Computed properties of TiWMoAl (F-43m)

TiWMoAl was built from TiWMoNi (F-43m; itself made from Ti2MoAl by substitution) by replacing Ni by Al.

The geometry is from PBEsol (420 eV cutoff) under symmetry constraints. Values from the machine-learned potential SevenNet-l3i5 follow a separate relaxation.

Computing times, on virtual CPUs of a shared Intel Xeon (Granite Rapids) server
Method | k-points | One run
PBEsol | 11×11×11 | 20 s on 1 CPU
r2SCAN | 11×11×11 | 16 s on 1 CPU
SevenNet-l3i5 | n/a | under 1 s on 1 CPU
One run is the wall time to compute the 4-atom cell from scratch, at fixed geometry with those k-points, plus any analysis of its bands, orbitals and charges, which differs between methods.

The plasma energy is the unscreened one, from the bands' slopes on the Fermi surface, which was sampled on a fine grid of its own, and not on the k-mesh. It is not the plasmon's energy, which is shifted by transitions between bands. Among metals that have been measured, Drude fits to optical data mostly come within 10% of such values for simple and noble metals. They are up to about 40% lower for transition metals and their compounds, and lower still for strongly correlated ones. Spin-orbit coupling can matter with W: in tests on metals with 5d elements, it lowered the plasma energy by 5% typically and 17% at most. The product ρλ of resistivity and mean free path follows from the Fermi surface alone, which was sampled on a fine grid of its own, and not on the k-mesh. It assumes one mean free path λ for all electrons, and gives neither ρ nor λ by itself. The smaller it is, the less resistivity a thin film's or wire's surfaces add. As a guide to real films it is rough: among metals that have been measured, fits to resistivity against thickness match it for some, and are larger for most, at times tenfold. Spin-orbit coupling can matter with W: in tests on W and Pt, it raised ρλ by 10 to 25%.

The crystal is cubic (F-43m). Its primitive cell in fractional coordinates:
a, b, c = 4.422, 4.422, 4.422 Å; α, β, γ = 60°, 60°, 60°
Ti 0.75 0.75 0.75
Al 0.5 0.5 0.5
Mo 0 0 0
W 0.25 0.25 0.25

Property | Method and value
Formation energy (eV/atom) | PBEsol gives −0.122, SevenNet-l3i5 gives −0.233
Volume per atom (Å³) | PBEsol gives 15.29, SevenNet-l3i5 gives 15.68
Drude plasma energy (mean over directions), in eV | PBEsol gives 3.68
Resistivity times mean free path, ρλ (mean over directions), in 10⁻¹⁶ Ω m² | PBEsol gives 11.86

It has no band gap in PBEsol, and the states at the Fermi level are mainly Ti d and W d. The force field EAM disagrees on the volume per atom, giving 16.96 Å³.

At 0 K, PBEsol finds no imaginary vibration in a supercell of 108 atoms.